Orthorhombic Pb4Ge2Se4TeS from first principles

Pb4Ge2Se4TeS was built from Pb2SnSe2Te (I4mm; itself made from PbSe by substitution) by replacing 50% of the Te by S in an ordered pattern, then replacing Sn by Ge.

VASP relaxed the cell in PBEsol, with PBE PAW potentials (S, Ge_d, Se, Te, Pb_d), a 500 eV cutoff, Gaussian smearing of 0.1 eV. That geometry also served for the hybrid HSE06@PBE (GPAW). A copy was also relaxed with the machine-learned potential MACE-MPA-0.

Computing times, on virtual CPUs of a shared server
Method | k-points | One run
PBEsol (VASP) | 6×6×6 | not given
HSE06@PBE (GPAW) | 3×3×3 | 5.3 min on 4 CPUs
MACE-MPA-0 | n/a | under 1 s on 1 CPU
One run is the wall time to compute the 12-atom cell from scratch, at fixed geometry with those k-points, plus any analysis of its bands, orbitals and charges, which differs between methods.

A machine-learned potential finds that this structure, once disturbed, distorts and gains at least 34 meV per atom. Spin-orbit coupling is left out of the properties listed below, though the crystal holds Pb and Te. The formation energy's elemental references include the S8 molecule.

Property | PBEsol | HSE06@PBE | MACE-MPA-0
Band gap (eV) | 0.49 | 0.73 | n/a
Formation energy (eV/atom) | −0.343 | n/a | −0.367
Volume per atom (Å³) | 27.11 | n/a | 28.98
Harmonic-mean hole mass (m_e) | 0.21 | n/a | n/a

In PBEsol the valence edge is mainly Se p and Pb s.

At 0 K, MACE-MPA-0 finds it unstable, with imaginary vibration at the zone centre (down to 125i cm⁻¹).

The crystal is orthorhombic (Amm2). Its primitive cell in fractional coordinates:
a, b, c = 5.996, 5.992, 9.539 Å; α, β, γ = 90°, 108.32°, 90°
Se 0.6659 0.5 0.3317
Se 0.1678 0 0.3357
Se 0.8324 0 0.6649
Se 0.3315 0.5 0.663
Ge 0.6519 0 0.3037
Ge 0.1735 0.5 0.3469
S 0.5176 0 0.0352
Te 0.0185 0.5 0.0369
Pb 0.9941 0 0.9881
Pb 0.4973 0.5 0.9945
Pb 0.8245 0.5 0.649
Pb 0.3251 0 0.6503